Relaxed structures: LaYCF

In LaYCF, every Y atom was replaced by Pr or Nd. Each began in the structure of LaYCF, and the atoms and the lattice relaxed within its symmetry.

LaYCF (R3m), relaxed in PBEsol (VASP):
{"group": "R3m", "cell": {"a": 3.603, "c": 18.372}, "sites": [["C", "3a", 0, 0, 0.4914], ["F", "3a", 0, 0, 0.0103], ["La", "3a", 0, 0, 0.2407], ["Y", "3a", 0, 0, 0.7576]]}
